Crystal record: SnZnTe2 (P63mc)

This crystal was built from CdZnS2 (P63mc; itself made from ZnS by substitution) by replacing S by Te, then replacing Cd by Sn.

The geometry is from PBE (VASP, 450 eV cutoff) under symmetry constraints. Values from the machine-learned potential PET-OMat-S follow a separate relaxation.

Computing times, on virtual CPUs of a shared server
Method | k-points | One run
PBE (VASP) | 6×6×2 | 3.8 min on 1 CPU
PET-OMat-S | n/a | under 1 s on 1 CPU
One run is the wall time to compute the 8-atom cell from scratch, at fixed geometry with those k-points, plus any analysis of its bands, orbitals and charges, which differs between methods.

The cell's proportions changed by 26% as it relaxed. A machine-learned potential finds that this structure, once disturbed, distorts and gains at least 58 meV per atom. Spin-orbit coupling is left out of the properties listed below, though the crystal holds Te. In PBE, the valence edge lies off the points of symmetry and was only roughly located, which at times puts the hole mass 10% or more off.

The crystal is hexagonal, P63mc (No. 186), with a = 4.367 Å, c = 18.155 Å. Its sites are Te 2b (2/3, 1/3, 0.0392), 2a (0, 0, 0.3393); Zn 2a (0, 0, 0.4971); Sn 2b (2/3, 1/3, 0.2495). Zn has 4 Te at 2.63 to 2.86 Å; Sn has 3 Te at 3.00 Å.

Property | PBE | PET-OMat-S
Band gap (eV) | 0.41 | n/a
Formation energy (eV/atom) | −0.242 | −0.266
Volume per atom (Å³) | 37.47 | 37.24
Harmonic-mean electron mass (m_e) | 0.348 | n/a
Harmonic-mean hole mass (m_e) | 0.37 | n/a

In PBE the gap is indirect; the valence edge is mainly Te p.

At 0 K, PET-OMat-S finds a vibration that is very soft or unstable.